Relaxed structures: GeSi4

Biaxial strain was applied to GeSi4 in the (0001) plane. Positive strain is tensile. Indices refer to the conventional cell of the ordered crystal (R3m). On the cubic axes of the simpler crystal in which Si and Ge aren't told apart, (0001) is of the type {111}. The atoms and the rest of the lattice relaxed, so that the only stress is the imposed one.

GeSi4 (R3m), -1.5% biaxial strain in the (0001) plane, relaxed in PBEsol (VASP):
{"group": "R3m", "cell": {"a": 3.815, "c": 47.708}, "sites": [["Ge", "3a", 0, 0, 0.0504], ["Ge", "3a", 0, 0, 0.25], ["Si", "3a", 0, 0, 0.1006], ["Si", "3a", 0, 0, 0.3003], ["Si", "3a", 0, 0, 0.4505], ["Si", "3a", 0, 0, 0.4998], ["Si", "3a", 0, 0, 0.6502], ["Si", "3a", 0, 0, 0.6994], ["Si", "3a", 0, 0, 0.8498], ["Si", "3a", 0, 0, 0.899]]}

GeSi4 (R3m), -0.75% biaxial strain in the (0001) plane, relaxed in PBEsol (VASP):
{"group": "R3m", "cell": {"a": 3.844, "c": 47.545}, "sites": [["Ge", "3a", 0, 0, 0.7501], ["Ge", "3a", 0, 0, 0.9497], ["Si", "3a", 0, 0, 0.1009], ["Si", "3a", 0, 0, 0.1503], ["Si", "3a", 0, 0, 0.3005], ["Si", "3a", 0, 0, 0.3499], ["Si", "3a", 0, 0, 0.5], ["Si", "3a", 0, 0, 0.5496], ["Si", "3a", 0, 0, 0.6996], ["Si", "3a", 0, 0, 0.8993]]}

GeSi4 (R3m), +0.75% biaxial strain in the (0001) plane, relaxed in PBEsol (VASP):
{"group": "R3m", "cell": {"a": 3.902, "c": 47.236}, "sites": [["Ge", "3a", 0, 0, 0.7503], ["Ge", "3a", 0, 0, 0.9499], ["Si", "3a", 0, 0, 0.1007], ["Si", "3a", 0, 0, 0.1504], ["Si", "3a", 0, 0, 0.3004], ["Si", "3a", 0, 0, 0.3501], ["Si", "3a", 0, 0, 0.4999], ["Si", "3a", 0, 0, 0.5497], ["Si", "3a", 0, 0, 0.6994], ["Si", "3a", 0, 0, 0.8991]]}

GeSi4 (R3m), +1.5% biaxial strain in the (0001) plane, relaxed in PBEsol (VASP):
{"group": "R3m", "cell": {"a": 3.931, "c": 47.092}, "sites": [["Ge", "3a", 0, 0, 0.05], ["Ge", "3a", 0, 0, 0.2496], ["Si", "3a", 0, 0, 0.101], ["Si", "3a", 0, 0, 0.3007], ["Si", "3a", 0, 0, 0.4502], ["Si", "3a", 0, 0, 0.5002], ["Si", "3a", 0, 0, 0.6498], ["Si", "3a", 0, 0, 0.6997], ["Si", "3a", 0, 0, 0.8495], ["Si", "3a", 0, 0, 0.8994]]}

GeSi4 (R3m), +1.5% biaxial strain in the (0001) plane, other dimensions held, relaxed in PBEsol (VASP):
{"group": "R3m", "cell": {"a": 3.931, "c": 47.382}, "sites": [["Ge", "3a", 0, 0, 0.05], ["Ge", "3a", 0, 0, 0.2497], ["Si", "3a", 0, 0, 0.1009], ["Si", "3a", 0, 0, 0.3006], ["Si", "3a", 0, 0, 0.4502], ["Si", "3a", 0, 0, 0.5002], ["Si", "3a", 0, 0, 0.6499], ["Si", "3a", 0, 0, 0.6997], ["Si", "3a", 0, 0, 0.8495], ["Si", "3a", 0, 0, 0.8993]]}
